Relaxed structures: Ti2PtSi2

In Ti2PtSi2, every Pt atom was replaced by Ge or Ir. Each began in the structure of Ti2PtSi2, and the atoms and the lattice relaxed within its symmetry.

Ti2PtSi2 (Immm), relaxed in PBEsol (our DFT code):
{"group": "Immm", "cell": {"a": 3.749, "b": 5.199, "c": 7.555}, "sites": [["Pt", "2b", 0, 0.5, 0.5], ["Si", "4g", 0, 0.2807, 0], ["Ti", "4i", 0, 0, 0.3005]]}

Ti2PtSi2 (Immm), relaxed in AM05 (VASP):
{"group": "Immm", "cell": {"a": 3.749, "b": 5.187, "c": 7.546}, "sites": [["Pt", "2b", 0, 0.5, 0.5], ["Si", "4g", 0, 0.2802, 0], ["Ti", "4i", 0, 0, 0.3006]]}

Ti2PtSi2 (Immm), relaxed in LAK (VASP):
{"group": "Immm", "cell": {"a": 3.768, "b": 5.223, "c": 7.697}, "sites": [["Pt", "2b", 0, 0.5, 0.5], ["Si", "4g", 0, 0.281, 0], ["Ti", "4i", 0, 0, 0.2997]]}

Ti2PtSi2 (Immm), relaxed in TM (VASP):
{"group": "Immm", "cell": {"a": 3.756, "b": 5.195, "c": 7.573}, "sites": [["Pt", "2b", 0, 0.5, 0.5], ["Si", "4g", 0, 0.2808, 0], ["Ti", "4i", 0, 0, 0.3]]}

Ti2PtSi2 (Immm), relaxed in HSEsol (our DFT code):
{"group": "Immm", "cell": {"a": 3.71, "b": 5.19, "c": 7.542}, "sites": [["Pt", "2b", 0, 0.5, 0.5], ["Si", "4g", 0, 0.2814, 0], ["Ti", "4i", 0, 0, 0.3006]]}

Ti2PtSi2 (Immm), relaxed in HSE06 (our DFT code):
{"group": "Immm", "cell": {"a": 3.73, "b": 5.224, "c": 7.6}, "sites": [["Pt", "2b", 0, 0.5, 0.5], ["Si", "4g", 0, 0.2816, 0], ["Ti", "4i", 0, 0, 0.3006]]}

Ti2PtSi2 (Immm), relaxed in LDA (SIESTA):
{"group": "Immm", "cell": {"a": 3.723, "b": 5.187, "c": 7.489}, "sites": [["Pt", "2b", 0, 0.5, 0.5], ["Si", "4g", 0, 0.282, 0], ["Ti", "4i", 0, 0, 0.2998]]}

Ti2GeSi2 (Immm), unstable to distortion according to a learned potential, relaxed in PBEsol (our DFT code):
{"group": "Immm", "cell": {"a": 3.522, "b": 6.117, "c": 7.004}, "sites": [["Ge", "2b", 0, 0.5, 0.5], ["Si", "4g", 0, 0.3084, 0], ["Ti", "4i", 0, 0, 0.271]]}

Ti2GeSi2 (Immm), unstable to distortion according to a learned potential, relaxed in AM05 (VASP):
{"group": "Immm", "cell": {"a": 3.523, "b": 6.106, "c": 6.999}, "sites": [["Ge", "2b", 0, 0.5, 0.5], ["Si", "4g", 0, 0.3084, 0], ["Ti", "4i", 0, 0, 0.2715]]}

Ti2GeSi2 (Immm), unstable to distortion according to a learned potential, relaxed in LAK (VASP):
{"group": "Immm", "cell": {"a": 3.567, "b": 6.126, "c": 7.129}, "sites": [["Ge", "2b", 0, 0.5, 0.5], ["Si", "4g", 0, 0.3085, 0], ["Ti", "4i", 0, 0, 0.271]]}

Ti2GeSi2 (Immm), unstable to distortion according to a learned potential, relaxed in TM (VASP):
{"group": "Immm", "cell": {"a": 3.522, "b": 6.075, "c": 7.057}, "sites": [["Ge", "2b", 0, 0.5, 0.5], ["Si", "4g", 0, 0.3074, 0], ["Ti", "4i", 0, 0, 0.2723]]}

Ti2GeSi2 (Immm), unstable to distortion according to a learned potential, relaxed in HSEsol (our DFT code):
{"group": "Immm", "cell": {"a": 3.502, "b": 6.12, "c": 6.944}, "sites": [["Ge", "2b", 0, 0.5, 0.5], ["Si", "4g", 0, 0.3092, 0], ["Ti", "4i", 0, 0, 0.2692]]}

Ti2GeSi2 (Immm), unstable to distortion according to a learned potential, relaxed in HSE06 (our DFT code):
{"group": "Immm", "cell": {"a": 3.529, "b": 6.163, "c": 6.995}, "sites": [["Ge", "2b", 0, 0.5, 0.5], ["Si", "4g", 0, 0.3094, 0], ["Ti", "4i", 0, 0, 0.2693]]}

Ti2GeSi2 (Immm), unstable to distortion according to a learned potential, relaxed in LDA (SIESTA):
{"group": "Immm", "cell": {"a": 3.502, "b": 6.085, "c": 6.966}, "sites": [["Ge", "2b", 0, 0.5, 0.5], ["Si", "4g", 0, 0.3085, 0], ["Ti", "4i", 0, 0, 0.271]]}

Ti2IrSi2 (Immm), relaxed in PBEsol (our DFT code):
{"group": "Immm", "cell": {"a": 3.746, "b": 5.112, "c": 7.592}, "sites": [["Ir", "2b", 0, 0.5, 0.5], ["Si", "4g", 0, 0.2761, 0], ["Ti", "4i", 0, 0, 0.2975]]}

Ti2IrSi2 (Immm), relaxed in AM05 (VASP):
{"group": "Immm", "cell": {"a": 3.748, "b": 5.104, "c": 7.582}, "sites": [["Ir", "2b", 0, 0.5, 0.5], ["Si", "4g", 0, 0.2759, 0], ["Ti", "4i", 0, 0, 0.2977]]}

Ti2IrSi2 (Immm), relaxed in LAK (VASP):
{"group": "Immm", "cell": {"a": 3.768, "b": 5.125, "c": 7.744}, "sites": [["Ir", "2b", 0, 0.5, 0.5], ["Si", "4g", 0, 0.2759, 0], ["Ti", "4i", 0, 0, 0.297]]}

Ti2IrSi2 (Immm), relaxed in TM (VASP):
{"group": "Immm", "cell": {"a": 3.752, "b": 5.114, "c": 7.61}, "sites": [["Ir", "2b", 0, 0.5, 0.5], ["Si", "4g", 0, 0.2765, 0], ["Ti", "4i", 0, 0, 0.2973]]}

Ti2IrSi2 (Immm), relaxed in HSEsol (our DFT code):
{"group": "Immm", "cell": {"a": 3.702, "b": 5.1, "c": 7.586}, "sites": [["Ir", "2b", 0, 0.5, 0.5], ["Si", "4g", 0, 0.2766, 0], ["Ti", "4i", 0, 0, 0.2968]]}

Ti2IrSi2 (Immm), relaxed in HSE06 (our DFT code):
{"group": "Immm", "cell": {"a": 3.719, "b": 5.13, "c": 7.647}, "sites": [["Ir", "2b", 0, 0.5, 0.5], ["Si", "4g", 0, 0.2767, 0], ["Ti", "4i", 0, 0, 0.2966]]}

Ti2IrSi2 (Immm), relaxed in LDA (SIESTA):
{"group": "Immm", "cell": {"a": 3.716, "b": 5.106, "c": 7.533}, "sites": [["Ir", "2b", 0, 0.5, 0.5], ["Si", "4g", 0, 0.2776, 0], ["Ti", "4i", 0, 0, 0.2969]]}

Ti2GeSi2 (Immm), held on the lattice of Ti2PtSi2, relaxed in r2SCAN (our DFT code):
{"group": "Immm", "cell": {"a": 3.753, "b": 5.22, "c": 7.624}, "sites": [["Ge", "2b", 0, 0.5, 0.5], ["Si", "4g", 0, 0.2868, 0], ["Ti", "4i", 0, 0, 0.2954]]}

Ti2GeSi2 (Immm), held on the lattice of Ti2PtSi2, relaxed in PBEsol (our DFT code):
{"group": "Immm", "cell": {"a": 3.749, "b": 5.199, "c": 7.555}, "sites": [["Ge", "2b", 0, 0.5, 0.5], ["Si", "4g", 0, 0.2864, 0], ["Ti", "4i", 0, 0, 0.2956]]}

Ti2GeSi2 (Immm), held on the lattice of Ti2PtSi2, relaxed in AM05 (VASP):
{"group": "Immm", "cell": {"a": 3.749, "b": 5.187, "c": 7.546}, "sites": [["Ge", "2b", 0, 0.5, 0.5], ["Si", "4g", 0, 0.2863, 0], ["Ti", "4i", 0, 0, 0.296]]}

Ti2GeSi2 (Immm), held on the lattice of Ti2PtSi2, relaxed in LAK (VASP):
{"group": "Immm", "cell": {"a": 3.769, "b": 5.223, "c": 7.698}, "sites": [["Ge", "2b", 0, 0.5, 0.5], ["Si", "4g", 0, 0.2871, 0], ["Ti", "4i", 0, 0, 0.294]]}

Ti2GeSi2 (Immm), held on the lattice of Ti2PtSi2, relaxed in TM (VASP):
{"group": "Immm", "cell": {"a": 3.755, "b": 5.195, "c": 7.574}, "sites": [["Ge", "2b", 0, 0.5, 0.5], ["Si", "4g", 0, 0.2858, 0], ["Ti", "4i", 0, 0, 0.2955]]}

Ti2GeSi2 (Immm), held on the lattice of Ti2PtSi2, relaxed in HSEsol (our DFT code):
{"group": "Immm", "cell": {"a": 3.71, "b": 5.189, "c": 7.542}, "sites": [["Ge", "2b", 0, 0.5, 0.5], ["Si", "4g", 0, 0.2872, 0], ["Ti", "4i", 0, 0, 0.2957]]}

Ti2GeSi2 (Immm), held on the lattice of Ti2PtSi2, relaxed in HSE06 (our DFT code):
{"group": "Immm", "cell": {"a": 3.73, "b": 5.223, "c": 7.6}, "sites": [["Ge", "2b", 0, 0.5, 0.5], ["Si", "4g", 0, 0.2877, 0], ["Ti", "4i", 0, 0, 0.2954]]}

Ti2GeSi2 (Immm), held on the lattice of Ti2PtSi2, relaxed in LDA (SIESTA):
{"group": "Immm", "cell": {"a": 3.723, "b": 5.187, "c": 7.489}, "sites": [["Ge", "2b", 0, 0.5, 0.5], ["Si", "4g", 0, 0.2876, 0], ["Ti", "4i", 0, 0, 0.2949]]}
